Relaxed structures: Bi3Te2S

Biaxial strain was applied to Bi3Te2S in the (0001) plane. Positive strain is tensile. Indices refer to the conventional cell of the ordered crystal (P-3m1). The atoms and the rest of the lattice relaxed, so that the only stress is the imposed one.

Bi3Te2S (P-3m1), relaxed in PBE+D3(BJ):
{"group": "P-3m1", "cell": {"a": 4.32, "c": 23.196}, "sites": [["Bi", "2c", 0, 0, 0.1015], ["Bi", "2d", "1/3", "2/3", 0.2785], ["Bi", "2d", "1/3", "2/3", 0.5373], ["S", "2d", "1/3", "2/3", 0.0484], ["Te", "2c", 0, 0, 0.3558], ["Te", "2d", "1/3", "2/3", 0.8089]]}

Bi3Te2S (P-3m1), -0.8% biaxial strain in the (0001) plane, relaxed in PBE+D3(BJ):
{"group": "P-3m1", "cell": {"a": 4.286, "c": 23.418}, "sites": [["Bi", "2c", 0, 0, 0.102], ["Bi", "2d", "1/3", "2/3", 0.2787], ["Bi", "2d", "1/3", "2/3", 0.5373], ["S", "2d", "1/3", "2/3", 0.0485], ["Te", "2c", 0, 0, 0.3559], ["Te", "2d", "1/3", "2/3", 0.8086]]}

Bi3Te2S (P-3m1), -1.6% biaxial strain in the (0001) plane, relaxed in PBE+D3(BJ):
{"group": "P-3m1", "cell": {"a": 4.251, "c": 23.64}, "sites": [["Bi", "2c", 0, 0, 0.1025], ["Bi", "2d", "1/3", "2/3", 0.2788], ["Bi", "2d", "1/3", "2/3", 0.5373], ["S", "2d", "1/3", "2/3", 0.0486], ["Te", "2c", 0, 0, 0.356], ["Te", "2d", "1/3", "2/3", 0.8084]]}

Bi3Te2S (P-3m1), -2.4% biaxial strain in the (0001) plane, relaxed in PBE+D3(BJ):
{"group": "P-3m1", "cell": {"a": 4.217, "c": 23.865}, "sites": [["Bi", "2c", 0, 0, 0.1031], ["Bi", "2d", "1/3", "2/3", 0.2789], ["Bi", "2d", "1/3", "2/3", 0.5373], ["S", "2d", "1/3", "2/3", 0.0487], ["Te", "2c", 0, 0, 0.356], ["Te", "2d", "1/3", "2/3", 0.8082]]}

Bi3Te2S (P-3m1), -2.4% biaxial strain in the (0001) plane, other dimensions held, relaxed in PBE+D3(BJ) (doubtful):
{"group": "P-3m1", "cell": {"a": 4.217, "c": 23.18}, "sites": [["Bi", "2c", 0, 0, 0.1005], ["Bi", "2d", "1/3", "2/3", 0.2786], ["Bi", "2d", "1/3", "2/3", 0.5382], ["S", "2d", "1/3", "2/3", 0.0453], ["Te", "2c", 0, 0, 0.3574], ["Te", "2d", "1/3", "2/3", 0.8096]]}
